Relaxed structures: VCoAg

Films of VCoAg with (100) faces were cut to different thicknesses. Each has the bulk's composition, and bare surfaces. Indices refer to the conventional cell of the ordered crystal (Imm2). On the tetragonal axes of the simpler crystal in which V and Co aren't told apart, (100) is of the type {100}. The in-plane lattice was held at the bulk's, and all atoms relaxed.

The (100) surface of VCoAg (Imm2), 4.5 Å film, relaxed in PBE (GPAW) (doubtful):
9
Lattice="3.1172 0 0 0 9.0496 0 0 0 16.0161" pbc="T T F"
Ag 1.559 1.503 6.139
Co 1.559 7.965 6.81
V 1.559 4.154 6.927
V 0 0.041 8.008
Co 0 2.773 8.008
Ag 0 6.141 8.008
V 1.559 4.154 9.089
Co 1.559 7.965 9.206
Ag 1.559 1.503 9.877

The (100) surface of VCoAg (Imm2), 6.0 Å film, relaxed in PBE (GPAW) (doubtful):
12
Lattice="3.1172 0 0 0 9.0496 0 0 0 17.5242" pbc="T T F"
Ag 1.559 1.514 6.215
Co 1.559 8.083 6.832
V 1.559 4.031 7.055
Ag 0 6.154 7.57
V 0 0.016 8.102
Co 0 2.826 8.079
V 1.559 4.541 9.422
Co 1.559 7.35 9.445
Ag 1.559 1.629 9.955
V 0 8.556 10.47
Co 0 3.559 10.692
Ag 0 6.039 11.309

The (100) surface of VCoAg (Imm2), 7.5 Å film, relaxed in PBE (GPAW) (doubtful):
15
Lattice="3.1172 0 0 0 9.0496 0 0 0 19.0322" pbc="T T F"
Ag 1.559 1.483 6.202
Co 1.559 7.886 6.833
V 1.559 4.189 7.056
Co 0 2.924 7.904
V 0 8.986 7.941
Ag 0 6.142 8.077
Ag 1.559 1.536 9.516
V 1.559 4.224 9.516
Co 1.559 7.941 9.516
Ag 0 6.142 10.955
Co 0 2.924 11.128
V 0 8.986 11.091
V 1.559 4.189 11.976
Co 1.559 7.886 12.199
Ag 1.559 1.483 12.83
